Relaxed structures: Nb2WCN2

One point defect at a time was put into Nb2WCN2: Nb vacancy (next to 3 C and 3 N); W vacancy; O interstitial. The perfect cell has 24 atoms. Its lattice was held, and the atoms relaxed.

A neutral Nb vacancy (next to 3 C and 3 N) in Nb2WCN2 (P3m1), 24-atom cell, relaxed in PBE (VASP):
{"group": "P3m1", "cell": {"a": 5.897, "c": 8.64}, "sites": [["C", "1b", "1/3", "2/3", 0.6612], ["C", "3d", 0.3455, 0.1728, 0.656], ["N", "1b", "1/3", "2/3", 0.338], ["N", "1b", "1/3", "2/3", 0.9985], ["N", "3d", 0.3308, 0.1654, 0.3392], ["N", "3d", 0.35, 0.175, 0.0069], ["Nb", "1a", 0, 0, 0.1533], ["Nb", "3d", 0.5014, 0.0029, 0.1675], ["Nb", "3d", 0.5063, 0.0126, 0.832], ["W", "1a", 0, 0, 0.5095], ["W", "3d", 0.5008, 0.0016, 0.5007]]}

A neutral W vacancy in Nb2WCN2 (P3m1), 24-atom cell, relaxed in PBE (VASP):
{"group": "P3m1", "cell": {"a": 5.897, "c": 8.64}, "sites": [["C", "1c", "2/3", "1/3", 0.6542], ["C", "3d", 0.1557, 0.3114, 0.6621], ["N", "1c", "2/3", "1/3", 0.0052], ["N", "1c", "2/3", "1/3", 0.3434], ["N", "3d", 0.1575, 0.3151, 0.3305], ["N", "3d", 0.1673, 0.3345, 0.0022], ["Nb", "1b", "1/3", "2/3", 0.1815], ["Nb", "1b", "1/3", "2/3", 0.8199], ["Nb", "3d", 0.3293, 0.1646, 0.1681], ["Nb", "3d", 0.3326, 0.1663, 0.8321], ["W", "3d", 0.3229, 0.1615, 0.5033]]}

A neutral O interstitial in Nb2WCN2 (P3m1), 24-atom cell, relaxed in PBE (VASP):
25
Lattice="0 5.1072 2.9486 0 -5.1072 2.9486 8.6402 0 0" pbc="T T T"
Nb 1.444 0.022 0.021
Nb 7.16 0.011 0.029
W 4.314 -0.01 0.068
N 0.001 1.272 0.965
Nb 1.439 -2.572 1.505
W 4.313 -2.567 1.525
Nb 7.18 -2.574 1.501
N 2.91 0.84 1.526
C 5.665 0.839 1.53
W 4.314 2.529 1.534
Nb 1.481 2.6 1.519
Nb 7.137 2.591 1.519
O 8.623 0.142 1.786
N 0.029 -1.724 3.029
N 2.933 -1.729 2.999
C 5.649 -1.73 2.998
W 4.313 -0.015 3.004
N 0.023 3.39 2.955
N 2.933 3.398 3.008
C 5.648 3.391 3.011
Nb 1.51 -0.071 3.071
Nb 7.096 -0.071 3.076
N 0.023 0.825 4.395
N 2.923 0.83 4.492
C 5.651 0.835 4.492
